Relaxed structures: InCuO

In InCuO, every Cu atom was replaced by Li or Ag. Each began in the structure of InCuO, and the atoms and the lattice relaxed within its symmetry.

InCuO (C2/m), unstable to distortion according to a learned potential, relaxed in PBE:
{"group": "C2/m", "cell": {"a": 6.593, "b": 6.446, "c": 10.436, "beta": 100.8}, "sites": [["Cu", "4e", 0.25, 0.25, 0], ["Cu", "4i", 0.0125, 0, 0.8063], ["In", "4f", 0.25, 0.25, 0.5], ["In", "4i", 0.0184, 0.5, 0.2495], ["O", "4i", 0.2206, 0, 0.3153], ["O", "4i", 0.2325, 0.5, 0.0831]]}

InLiO (C2/m), unstable to distortion according to a learned potential, relaxed in PBE:
{"group": "C2/m", "cell": {"a": 6.419, "b": 7.23, "c": 8.758, "beta": 91.41}, "sites": [["In", "4f", 0.25, 0.25, 0.5], ["In", "4i", 0.1049, 0.5, 0.7259], ["Li", "4e", 0.25, 0.25, 0], ["Li", "4i", 0.0614, 0, 0.8485], ["O", "4i", 0.2128, 0, 0.0619], ["O", "4i", 0.2197, 0.5, 0.2823]]}

InAgO (C2/m), unstable to distortion according to a learned potential, relaxed in PBE (doubtful):
{"group": "C2/m", "cell": {"a": 6.457, "b": 7.285, "c": 10.455, "beta": 92.34}, "sites": [["Ag", "4e", 0.25, 0.25, 0], ["Ag", "4i", 0.0511, 0, 0.7989], ["In", "4f", 0.25, 0.25, 0.5], ["In", "4i", 0.1044, 0.5, 0.7043], ["O", "4i", 0.2179, 0.5, 0.3356], ["O", "4i", 0.2484, 0, 0.107]]}

InAgO (C2/m), unstable to distortion according to a learned potential, relaxed in r2SCAN:
{"group": "C2/m", "cell": {"a": 6.357, "b": 7.304, "c": 10.124, "beta": 92.02}, "sites": [["Ag", "4e", 0.25, 0.25, 0], ["Ag", "4i", 0.048, 0, 0.8039], ["In", "4f", 0.25, 0.25, 0.5], ["In", "4i", 0.1046, 0.5, 0.7003], ["O", "4i", 0.2184, 0.5, 0.3348], ["O", "4i", 0.2396, 0.5, 0.8945]]}
